Relaxed structures: GaBSb2

One point defect at a time was put into GaBSb2: Sb-on-B antisite; Sb vacancy (next to 1 B and 3 Ga); Ga vacancy. The perfect cell has 28 atoms. Its lattice was held, and the atoms relaxed.

A neutral Sb-on-B antisite in GaBSb2 (R3m), 28-atom cell, relaxed in PBEsol:
{"group": "R3", "cell": {"a": 10.556, "c": 19.952}, "sites": [["B", "9b", 0.0367, 0.2257, 0.6707], ["B", "9b", 0.143, 0.6996, 0.9987], ["Ga", "3a", 0, 0, 0.5032], ["Ga", "9b", 0.0537, 0.2484, 0.1693], ["Ga", "9b", 0.1392, 0.7182, 0.5015], ["Sb", "3a", 0, 0, 0.1283], ["Sb", "3a", 0, 0, 0.6349], ["Sb", "3a", 0, 0, 0.9881], ["Sb", "9b", 0.0379, 0.2354, 0.2999], ["Sb", "9b", 0.0494, 0.2374, 0.7843], ["Sb", "9b", 0.0972, 0.7289, 0.6292], ["Sb", "9b", 0.1456, 0.7122, 0.1114]]}

A neutral Ga vacancy in GaBSb2 (R3m), 28-atom cell, relaxed in PBEsol:
{"group": "R3", "cell": {"a": 10.556, "c": 19.952}, "sites": [["B", "3a", 0, 0, 0.7158], ["B", "9b", 0.0476, 0.233, 0.3821], ["B", "9b", 0.1456, 0.7125, 0.716], ["Ga", "9b", 0.064, 0.2525, 0.8809], ["Ga", "9b", 0.1405, 0.7239, 0.217], ["Sb", "3a", 0, 0, 0.3373], ["Sb", "3a", 0, 0, 0.8299], ["Sb", "9b", 0.0484, 0.2406, 0.0129], ["Sb", "9b", 0.0555, 0.2421, 0.4958], ["Sb", "9b", 0.1402, 0.7138, 0.3496], ["Sb", "9b", 0.1763, 0.7013, 0.8294]]}
